Relaxed structures: Zr2CoZn

One point defect at a time was put into Zr2CoZn: Co vacancy; Zn-on-Co antisite. The perfect cell has 32 atoms. Its lattice was held, and the atoms relaxed.

Zr2CoZn (P4/mmm), spin-polarized, relaxed in r2SCAN:
{"group": "P4/mmm", "cell": {"a": 3.254, "c": 6.592}, "sites": [["Co", "1c", 0.5, 0.5, 0], ["Zn", "1d", 0.5, 0.5, 0.5], ["Zr", "2g", 0, 0, 0.239]]}

A neutral Co vacancy in Zr2CoZn (P4/mmm), 32-atom cell, spin-polarized, relaxed in r2SCAN:
{"group": "I4/mmm", "cell": {"a": 6.509, "c": 26.367}, "sites": [["Co", "2a", 0, 0, 0], ["Co", "4c", 0, 0.5, 0], ["Co", "4d", 0, 0.5, 0.25], ["Co", "4e", 0, 0, 0.2509], ["Zn", "4e", 0, 0, 0.123], ["Zn", "4e", 0, 0, 0.3747], ["Zn", "8g", 0, 0.5, 0.1239], ["Zr", "16m", 0.2471, 0.2471, 0.4416], ["Zr", "16m", 0.2491, 0.2491, 0.19]]}

A neutral Co vacancy in Zr2CoZn (P4/mmm), 32-atom cell, spin-polarized, relaxed in PBEsol:
{"group": "I4/mmm", "cell": {"a": 6.433, "c": 25.859}, "sites": [["Co", "2a", 0, 0, 0], ["Co", "4c", 0, 0.5, 0], ["Co", "4d", 0, 0.5, 0.25], ["Co", "4e", 0, 0, 0.2506], ["Zn", "4e", 0, 0, 0.1235], ["Zn", "4e", 0, 0, 0.3756], ["Zn", "8g", 0, 0.5, 0.1242], ["Zr", "16m", 0.2478, 0.2478, 0.4419], ["Zr", "16m", 0.2496, 0.2496, 0.1906]]}

A neutral Zn-on-Co antisite in Zr2CoZn (P4/mmm), 32-atom cell, spin-polarized, relaxed in r2SCAN:
{"group": "I4/mmm", "cell": {"a": 6.509, "c": 26.367}, "sites": [["Co", "2a", 0, 0, 0], ["Co", "4c", 0, 0.5, 0], ["Co", "4d", 0, 0.5, 0.25], ["Co", "4e", 0, 0, 0.249], ["Zn", "2b", 0, 0, 0.5], ["Zn", "4e", 0, 0, 0.1271], ["Zn", "4e", 0, 0, 0.3756], ["Zn", "8g", 0, 0.5, 0.1254], ["Zr", "16m", 0.2463, 0.2463, 0.0607], ["Zr", "16m", 0.2488, 0.2488, 0.3095]]}

A neutral Zn-on-Co antisite in Zr2CoZn (P4/mmm), 32-atom cell, spin-polarized, relaxed in PBEsol:
{"group": "I4/mmm", "cell": {"a": 6.433, "c": 25.859}, "sites": [["Co", "2a", 0, 0, 0], ["Co", "4c", 0, 0.5, 0], ["Co", "4d", 0, 0.5, 0.25], ["Co", "4e", 0, 0, 0.2457], ["Zn", "2b", 0, 0, 0.5], ["Zn", "4e", 0, 0, 0.129], ["Zn", "4e", 0, 0, 0.3771], ["Zn", "8g", 0, 0.5, 0.1254], ["Zr", "16m", 0.2446, 0.2446, 0.0603], ["Zr", "16m", 0.2475, 0.2475, 0.3088]]}
